Relaxed structures: ScN

One point defect at a time was put into strained ScN: Sc vacancy; N interstitial. The perfect cell has 32 atoms. Its lattice was held, and the atoms relaxed.

A neutral N interstitial in ScN (I4/mmm), under -3% of biaxial strain in the (001) plane, 32-atom cell, spin-polarized, relaxed in PBE (VASP):
{"group": "I4/mmm", "cell": {"a": 8.75, "c": 9.203}, "sites": [["N", "2b", 0, 0, 0.5], ["N", "4c", 0, 0.5, 0], ["N", "4e", 0, 0, 0.0682], ["N", "8h", 0.247, 0.247, 0], ["N", "16n", 0, 0.2531, 0.2575], ["Sc", "4d", 0, 0.5, 0.25], ["Sc", "4e", 0, 0, 0.2763], ["Sc", "8f", 0.25, 0.25, 0.25], ["Sc", "8i", 0, 0.2515, 0], ["Sc", "8j", 0, 0.2543, 0.5]]}
